Pb3CoIrO6 (R-3c)

The starting structure is that of Sr3CdPtO6 (R-3c), with Cd replaced by Co, Sr replaced by Pb, and Pt replaced by Ir.

Method
VASP relaxed the atoms and the lattice in PBE+U, with PBE PAW potentials (O, Co, Ir, Pb_d), a 520 eV cutoff, Gaussian smearing of 0.05 eV, U = 3.32 eV on Co d and 3×3×3 k-points along the computed cell's own vectors. r2SCAN was run once at that geometry, with no U, from the same starting spins. The spins are collinear and spin–orbit coupling is left out, so no moment has an orbital part. An atom's moment is the part within a sphere round it, so the atoms' moments needn't add up to the cell's. In a test, such moments on V to Ni lay typically 0.2 to 0.4 μB from measured ordered moments. In a test, a search of spin orders like the one below ended with antiparallel spins for three in four known antiferromagnets, and with parallel ones for seven in eight ferromagnets.

Computing times, on virtual CPUs of a shared server
Method | k-points | Work | Runs | Total CPU time
PBE+U (VASP) | 3×3×3 | 1 cell of 22 atoms, relaxed | 7 | 3 h
r2SCAN (VASP) | 3×3×3 | 1 cell of 22 atoms, fixed geometry | 1 | 47 min
A total includes any relaxation, mostly from another method's geometry, and further runs for band edges, spin states, other properties or references, whose cells and meshes can differ.

In a metal, r2SCAN tends to overstate moments. The PBE+U formation energy is against the pure elements, each relaxed by the same method but with no U on Co. It includes the fitted corrections of Wang et al. (2021) that the Materials Project uses: −0.687 eV for each O and −1.638 eV for each Co. In a test on known compounds, such values lay typically 0.05 eV per atom from measured enthalpies, and over 0.18 in one case of ten. It doesn't show whether the crystal is stable against other compounds.

Results
Net spin moment of the 22-atom cell: PBE+U gives 0.00 μB, r2SCAN gives 0.00 μB
Formation energy: PBE+U gives −1.239 eV/atom
Volume: PBE+U gives 14.93 Å³ per atom

In PBE+U the state given has antiparallel spins that cancel, and no gap or one of under 0.1 eV. Its spins started with sizes of 4 μB on Co. The crystal was first relaxed from a start with parallel spins, and one other pattern of signs was then tried at that geometry. That lay 11 meV per atom of Co below the first state, so it was relaxed in its turn and is the one given. The first had parallel spins, with a net moment of 5.67 μB for this cell. An order that wasn't tried may lie lower. The relaxation kept the symmetry of the atoms and their starting spins. Any distortions of under 0.02 Å were then averaged out.

Structure
The crystal is trigonal (R-3c). Its 22-atom cell in fractional coordinates:
a, b, c = 6.929, 6.929, 6.929 Å; α, β, γ = 95.11°, 95.11°, 95.11°
O 0.0638 0.2928 0.9898
O 0.9898 0.0638 0.2928
O 0.2928 0.9898 0.0638
O 0.2072 0.4362 0.5102
O 0.5102 0.2072 0.4362
O 0.4362 0.5102 0.2072
O 0.9362 0.7072 0.0102
O 0.0102 0.9362 0.7072
O 0.7072 0.0102 0.9362
O 0.7928 0.5638 0.4898
O 0.5638 0.4898 0.7928
O 0.4898 0.7928 0.5638
Co 0.75 0.75 0.75
Co 0.25 0.25 0.25
Ir 0.5 0.5 0.5
Ir 0 0 0
Pb 0.0826 0.75 0.4174
Pb 0.75 0.4174 0.0826
Pb 0.4174 0.0826 0.75
Pb 0.9174 0.25 0.5826
Pb 0.5826 0.9174 0.25
Pb 0.25 0.5826 0.9174

Spin moments in μB, in the same order of atoms:
PBE+U: −0.03 −0.03 −0.03 −0.03 −0.03 −0.03 0.03 0.03 0.03 0.03 0.03 0.03 2.64 −2.64 0.00 0.00 0.00 0.00 0.00 0.00 0.00 0.00
r2SCAN: −0.06 −0.06 −0.06 −0.06 −0.06 −0.06 0.06 0.06 0.06 0.06 0.06 0.06 2.63 −2.63 0.00 0.00 0.00 0.00 0.00 0.00 0.00 0.00